Computed properties of Na3InI3Cl3 (P1)

This crystal was modelled from Na3InCl6 (R-3) by replacing 50% of the Cl by I in an ordered pattern.

Method
We optimised the atoms and lattice with plane-wave r2SCAN in our DFT code. We then ran the hybrid HSE06 (our DFT code) on the result. For comparison we relaxed it with PBEsol (our DFT code).

Computing times, on virtual CPUs of a shared Intel Xeon server
Method | k-points | One run
r2SCAN (our DFT code) | 5×5×5 | 5.2 min on 2 CPUs
PBEsol (our DFT code) | 5×5×5 | 5.8 min on 1 CPU
r2SCAN+D3(BJ)-ATM (our DFT code) | 5×5×5 | 3.5 min on 1 CPU
TASK (VASP) | 5×5×5 | not given
HSE06 (our DFT code) | 3×3×3 | 1.7 min on 2 CPUs
RS-DDH (our DFT code) | 3×3×3 | 2 min on 2 CPUs
One run is the wall time to compute the 10-atom cell from scratch, at fixed geometry with those k-points, plus any analysis of its bands, orbitals and charges, which differs between methods. One run of RS-DDH (our DFT code) leaves out the run for its permittivity.

An atom moved by 0.9 Å as the cell relaxed, so its bonds may not be those that it was built with. Spin-orbit coupling is left out of the properties listed below, though the crystal holds I. The formation energy's elemental references include the I2 molecule.

Properties
Band gap (eV): r2SCAN gives 2.16, HSE06 gives 2.69, PBEsol gives 1.73
Formation energy (eV/atom): r2SCAN gives −1.508, PBEsol gives −1.327
Volume per atom (Å³): r2SCAN gives 31.38, PBEsol gives 30.68
Mean static permittivity: r2SCAN gives 9.3, PBEsol gives 9.5
Bulk modulus (GPa): PBEsol gives 18

In r2SCAN the gap is direct; the valence edge is mainly I p; the conduction edge is mainly In s and I p. The hybrid RS-DDH in our DFT code disagrees on the band gap, giving 3.71 eV.

Stability
At 0 K, r2SCAN finds no imaginary vibration at the zone centre, though the machine-learned potential PET-OMAD-S finds a vibration that is very soft or unstable.

Structure
Triclinic, P1 (No. 1), with a = 7.304 Å, b = 7.362 Å, c = 7.648 Å, α = 116.3°, β = 95.8°, γ = 114.7°
Na (0.030, 0.017, 0.974), (0.322, 0.484, 0.696), (0.645, 0.476, 0.269)
I (0.887, 0.461, 0.754), (0.111, 0.549, 0.307), (0.652, 0.858, 0.170)
Cl (0.359, 0.157, 0.818), (0.329, 0.159, 0.340), (0.666, 0.832, 0.658)
In (0.498, 0.006, 0.514)